Trigonal HfTaSnS6 from first principles

The starting structure is that of SnS2 (P-3m1), with 1/3 of the Sn replaced by Hf and 1/3 of the Sn replaced by Ta in one ordered arrangement.

We optimised the atoms and lattice with plane-wave PBE+D3(BJ) in VASP, keeping the symmetry.

Computing times, on virtual CPUs of a shared server
Method | k-points | One run
PBE+D3(BJ) (VASP) | 11×11×2 | not given
MS2 (GPAW) | 11×11×2 | 9 min on 4 CPUs
One run is the wall time to compute the 9-atom cell from scratch, at fixed geometry with those k-points, plus any analysis of its bands, orbitals and charges, which differs between methods.

The density of states is a broadened average over interpolated bands, and can be 20% or more from the value at the Fermi level itself. The formation energy's elemental references include the S8 molecule. The k-mesh alone can make changes of about 3% in the density of states, so its trend here is hardly resolved.

Method | Formation energy (eV/atom) | Volume per atom (Å³) | Density of states at E_F (states/eV per atom)
PBE+D3(BJ) | −1.089 | 20.80 | 0.26

It has no band gap in PBE+D3(BJ), and the states at the Fermi level are mainly Ta d.

The crystal is trigonal, P3m1 (No. 156), with a = 3.532 Å, c = 17.327 Å. Its sites are S 1b (1/3, 2/3, 0.0829), 1c (2/3, 1/3, 0.2476), 1b (1/3, 2/3, 0.4236), 1c (2/3, 1/3, 0.5833), 1b (1/3, 2/3, 0.7512), 1c (2/3, 1/3, 0.9114); Sn 1a (0, 0, 0.3355); Hf 1a (0, 0, 0.9972); Ta 1a (0, 0, 0.6672).